Relaxed structures: NiPt5Fe2

Biaxial strain was applied to NiPt5Fe2 in the (001) plane. Positive strain is tensile. The atoms and the rest of the lattice relaxed, so that the only stress is the imposed one.

NiPt5Fe2 (I4/mmm), spin-polarized, relaxed in r2SCAN+rVV10:
{"group": "I4/mmm", "cell": {"a": 5.459, "c": 7.528}, "sites": [["Fe", "4c", 0, 0.5, 0], ["Ni", "2b", 0, 0, 0.5], ["Pt", "2a", 0, 0, 0], ["Pt", "8f", 0.25, 0.25, 0.25]]}

NiPt5Fe2 (I4/mmm), spin-polarized, relaxed in HSE06:
{"group": "I4/mmm", "cell": {"a": 5.513, "c": 7.545}, "sites": [["Fe", "4c", 0, 0.5, 0], ["Ni", "2b", 0, 0, 0.5], ["Pt", "2a", 0, 0, 0], ["Pt", "8f", 0.25, 0.25, 0.25]]}

NiPt5Fe2 (I4/mmm), spin-polarized, relaxed in HISS:
{"group": "I4/mmm", "cell": {"a": 5.547, "c": 7.49}, "sites": [["Fe", "4c", 0, 0.5, 0], ["Ni", "2b", 0, 0, 0.5], ["Pt", "2a", 0, 0, 0], ["Pt", "8f", 0.25, 0.25, 0.25]]}

NiPt5Fe2 (I4/mmm), -1.2% biaxial strain in the (001) plane, spin-polarized, relaxed in r2SCAN:
{"group": "I4/mmm", "cell": {"a": 5.414, "c": 7.662}, "sites": [["Fe", "4c", 0, 0.5, 0], ["Ni", "2b", 0, 0, 0.5], ["Pt", "2a", 0, 0, 0], ["Pt", "8f", 0.25, 0.25, 0.25]]}

NiPt5Fe2 (I4/mmm), -1.2% biaxial strain in the (001) plane, spin-polarized, relaxed in PBEsol:
{"group": "I4/mmm", "cell": {"a": 5.355, "c": 7.634}, "sites": [["Fe", "4c", 0, 0.5, 0], ["Ni", "2b", 0, 0, 0.5], ["Pt", "2a", 0, 0, 0], ["Pt", "8f", 0.25, 0.25, 0.25]]}

NiPt5Fe2 (I4/mmm), -1.2% biaxial strain in the (001) plane, spin-polarized, relaxed in r2SCAN+rVV10:
{"group": "I4/mmm", "cell": {"a": 5.394, "c": 7.634}, "sites": [["Fe", "4c", 0, 0.5, 0], ["Ni", "2b", 0, 0, 0.5], ["Pt", "2a", 0, 0, 0], ["Pt", "8f", 0.25, 0.25, 0.25]]}

NiPt5Fe2 (I4/mmm), -1.2% biaxial strain in the (001) plane, spin-polarized, relaxed in HISS:
{"group": "I4/mmm", "cell": {"a": 5.483, "c": 7.598}, "sites": [["Fe", "4c", 0, 0.5, 0], ["Ni", "2b", 0, 0, 0.5], ["Pt", "2a", 0, 0, 0], ["Pt", "8f", 0.25, 0.25, 0.25]]}

NiPt5Fe2 (I4/mmm), -2.4% biaxial strain in the (001) plane, spin-polarized, relaxed in r2SCAN:
{"group": "I4/mmm", "cell": {"a": 5.348, "c": 7.767}, "sites": [["Fe", "4c", 0, 0.5, 0], ["Ni", "2b", 0, 0, 0.5], ["Pt", "2a", 0, 0, 0], ["Pt", "8f", 0.25, 0.25, 0.25]]}

NiPt5Fe2 (I4/mmm), -2.4% biaxial strain in the (001) plane, spin-polarized, relaxed in PBEsol:
{"group": "I4/mmm", "cell": {"a": 5.29, "c": 7.734}, "sites": [["Fe", "4c", 0, 0.5, 0], ["Ni", "2b", 0, 0, 0.5], ["Pt", "2a", 0, 0, 0], ["Pt", "8f", 0.25, 0.25, 0.25]]}

NiPt5Fe2 (I4/mmm), -2.4% biaxial strain in the (001) plane, spin-polarized, relaxed in r2SCAN+rVV10:
{"group": "I4/mmm", "cell": {"a": 5.328, "c": 7.739}, "sites": [["Fe", "4c", 0, 0.5, 0], ["Ni", "2b", 0, 0, 0.5], ["Pt", "2a", 0, 0, 0], ["Pt", "8f", 0.25, 0.25, 0.25]]}

NiPt5Fe2 (I4/mmm), -2.4% biaxial strain in the (001) plane, spin-polarized, relaxed in HISS:
{"group": "I4/mmm", "cell": {"a": 5.416, "c": 7.714}, "sites": [["Fe", "4c", 0, 0.5, 0], ["Ni", "2b", 0, 0, 0.5], ["Pt", "2a", 0, 0, 0], ["Pt", "8f", 0.25, 0.25, 0.25]]}

NiPt5Fe2 (I4/mmm), -3.6% biaxial strain in the (001) plane, spin-polarized, relaxed in r2SCAN:
{"group": "I4/mmm", "cell": {"a": 5.283, "c": 7.872}, "sites": [["Fe", "4c", 0, 0.5, 0], ["Ni", "2b", 0, 0, 0.5], ["Pt", "2a", 0, 0, 0], ["Pt", "8f", 0.25, 0.25, 0.25]]}

NiPt5Fe2 (I4/mmm), -3.6% biaxial strain in the (001) plane, spin-polarized, relaxed in PBEsol:
{"group": "I4/mmm", "cell": {"a": 5.225, "c": 7.833}, "sites": [["Fe", "4c", 0, 0.5, 0], ["Ni", "2b", 0, 0, 0.5], ["Pt", "2a", 0, 0, 0], ["Pt", "8f", 0.25, 0.25, 0.25]]}

NiPt5Fe2 (I4/mmm), -3.6% biaxial strain in the (001) plane, spin-polarized, relaxed in r2SCAN+rVV10:
{"group": "I4/mmm", "cell": {"a": 5.263, "c": 7.843}, "sites": [["Fe", "4c", 0, 0.5, 0], ["Ni", "2b", 0, 0, 0.5], ["Pt", "2a", 0, 0, 0], ["Pt", "8f", 0.25, 0.25, 0.25]]}

NiPt5Fe2 (I4/mmm), -3.6% biaxial strain in the (001) plane, spin-polarized, relaxed in HSE06:
{"group": "I4/mmm", "cell": {"a": 5.314, "c": 7.834}, "sites": [["Fe", "4c", 0, 0.5, 0], ["Ni", "2b", 0, 0, 0.5], ["Pt", "2a", 0, 0, 0], ["Pt", "8f", 0.25, 0.25, 0.25]]}

NiPt5Fe2 (I4/mmm), -3.6% biaxial strain in the (001) plane, spin-polarized, relaxed in HISS:
{"group": "I4/mmm", "cell": {"a": 5.349, "c": 7.819}, "sites": [["Fe", "4c", 0, 0.5, 0], ["Ni", "2b", 0, 0, 0.5], ["Pt", "2a", 0, 0, 0], ["Pt", "8f", 0.25, 0.25, 0.25]]}

NiPt5Fe2 (I4/mmm), -3.6% biaxial strain in the (001) plane, other dimensions held, spin-polarized, relaxed in r2SCAN:
{"group": "I4/mmm", "cell": {"a": 5.283, "c": 7.556}, "sites": [["Fe", "4c", 0, 0.5, 0], ["Ni", "2b", 0, 0, 0.5], ["Pt", "2a", 0, 0, 0], ["Pt", "8f", 0.25, 0.25, 0.25]]}

NiPt5Fe2 (I4/mmm), -3.6% biaxial strain in the (001) plane, other dimensions held, spin-polarized, relaxed in PBEsol:
{"group": "I4/mmm", "cell": {"a": 5.225, "c": 7.531}, "sites": [["Fe", "4c", 0, 0.5, 0], ["Ni", "2b", 0, 0, 0.5], ["Pt", "2a", 0, 0, 0], ["Pt", "8f", 0.25, 0.25, 0.25]]}

NiPt5Fe2 (I4/mmm), -3.6% biaxial strain in the (001) plane, other dimensions held, spin-polarized, relaxed in r2SCAN+rVV10:
{"group": "I4/mmm", "cell": {"a": 5.263, "c": 7.529}, "sites": [["Fe", "4c", 0, 0.5, 0], ["Ni", "2b", 0, 0, 0.5], ["Pt", "2a", 0, 0, 0], ["Pt", "8f", 0.25, 0.25, 0.25]]}

NiPt5Fe2 (I4/mmm), -3.6% biaxial strain in the (001) plane, other dimensions held, spin-polarized, relaxed in HISS:
{"group": "I4/mmm", "cell": {"a": 5.349, "c": 7.493}, "sites": [["Fe", "4c", 0, 0.5, 0], ["Ni", "2b", 0, 0, 0.5], ["Pt", "2a", 0, 0, 0], ["Pt", "8f", 0.25, 0.25, 0.25]]}
